Relaxed structures: Zr3Rh2PdAl3

Films of Zr3Rh2PdAl3 with (10-10) faces were cut to different thicknesses. Each has the bulk's composition, and bare surfaces. Indices refer to the conventional cell of the ordered crystal (P-62m). The in-plane lattice was held at the bulk's, and all atoms relaxed.

The (10-10) surface of Zr3Rh2PdAl3 (P-62m), 6.2 Å film, relaxed in r2SCAN:
9
Lattice="7.1413 0 0 0 3.5309 0 0 0 18.0443" pbc="T T F"
Zr 5.148 0 6.679
Rh 7.087 1.765 7.095
Al 2.598 1.765 7.347
Zr 0.638 0 9.022
Pd 3.578 0 9.022
Al 5.394 1.765 9.022
Al 2.598 1.765 10.698
Rh 7.087 1.765 10.949
Zr 5.148 0 11.366

The (10-10) surface of Zr3Rh2PdAl3 (P-62m), 6.2 Å film, relaxed in PBEsol:
9
Lattice="7.1054 0 0 0 3.5007 0 0 0 18.0443" pbc="T T F"
Zr 5.13 0 6.691
Rh 7.056 1.75 7.102
Al 2.577 1.75 7.333
Zr 0.632 0 9.022
Pd 3.553 0 9.022
Al 5.368 1.75 9.022
Al 2.577 1.75 10.711
Rh 7.056 1.75 10.943
Zr 5.13 0 11.353

The (10-10) surface of Zr3Rh2PdAl3 (P-62m), 12.3 Å film, relaxed in r2SCAN:
18
Lattice="7.1413 0 0 0 3.5309 0 0 0 24.1976" pbc="T T F"
Zr 5.101 0 6.707
Rh 7.065 1.765 7.067
Al 2.594 1.765 7.215
Zr 0.652 0 8.968
Pd 3.564 0 9.005
Al 5.406 1.765 9.078
Al 2.675 1.765 10.598
Rh 0.016 1.765 11.05
Zr 5.063 0 11.572
Zr 1.493 0 12.626
Rh 3.586 1.765 13.148
Al 6.246 1.765 13.599
Al 1.835 1.765 15.12
Zr 4.223 0 15.229
Pd 7.135 0 15.193
Al 6.165 1.765 16.982
Rh 3.495 1.765 17.13
Zr 1.53 0 17.491

The (10-10) surface of Zr3Rh2PdAl3 (P-62m), 12.3 Å film, relaxed in PBEsol:
18
Lattice="7.1054 0 0 0 3.5007 0 0 0 24.1976" pbc="T T F"
Zr 5.103 0 6.731
Rh 7.043 1.75 7.095
Al 2.572 1.75 7.217
Zr 0.651 0 8.989
Pd 3.539 0 9.007
Al 5.383 1.75 9.09
Al 2.651 1.75 10.615
Rh 0.009 1.75 11.06
Zr 5.024 0 11.561
Zr 1.471 0 12.636
Rh 3.562 1.75 13.138
Al 6.204 1.75 13.583
Al 1.83 1.75 15.108
Zr 4.203 0 15.209
Pd 7.092 0 15.191
Al 6.125 1.75 16.98
Rh 3.49 1.75 17.103
Zr 1.55 0 17.466

The (10-10) surface of Zr3Rh2PdAl3 (P-62m), 18.5 Å film, relaxed in r2SCAN:
27
Lattice="7.1413 0 0 0 3.5309 0 0 0 30.3509" pbc="T T F"
Zr 5.09 0 6.695
Rh 7.052 1.765 7.055
Al 2.582 1.765 7.203
Zr 0.638 0 8.963
Pd 3.552 0 8.992
Al 5.397 1.765 9.064
Al 2.654 1.765 10.579
Rh 0.006 1.765 11.039
Zr 5.048 0 11.553
Zr 1.499 0 12.62
Rh 3.596 1.765 13.123
Al 6.255 1.765 13.584
Pd 0.026 0 15.175
Zr 4.222 0 15.175
Al 1.849 1.765 15.175
Al 6.255 1.765 16.767
Rh 3.596 1.765 17.228
Zr 1.499 0 17.73
Zr 5.048 0 18.798
Rh 0.006 1.765 19.312
Al 2.654 1.765 19.772
Al 5.397 1.765 21.287
Zr 0.638 0 21.388
Pd 3.552 0 21.358
Al 2.582 1.765 23.148
Rh 7.052 1.765 23.296
Zr 5.09 0 23.655

The (10-10) surface of Zr3Rh2PdAl3 (P-62m), 18.5 Å film, relaxed in PBEsol:
27
Lattice="7.1054 0 0 0 3.5007 0 0 0 30.3509" pbc="T T F"
Zr 5.093 0 6.736
Rh 7.03 1.75 7.098
Al 2.559 1.75 7.219
Zr 0.64 0 8.999
Pd 3.532 0 9.007
Al 5.377 1.75 9.094
Al 2.634 1.75 10.61
Rh 0.003 1.75 11.064
Zr 5.009 0 11.558
Zr 1.484 0 12.644
Rh 3.572 1.75 13.131
Al 6.212 1.75 13.578
Pd 0.021 0 15.175
Zr 4.208 0 15.175
Al 1.85 1.75 15.175
Al 6.212 1.75 16.773
Rh 3.572 1.75 17.22
Zr 1.484 0 17.707
Zr 5.009 0 18.793
Rh 0.003 1.75 19.287
Al 2.634 1.75 19.741
Pd 3.532 0 21.343
Al 5.377 1.75 21.257
Zr 0.64 0 21.352
Al 2.559 1.75 23.132
Rh 7.03 1.75 23.253
Zr 5.093 0 23.615
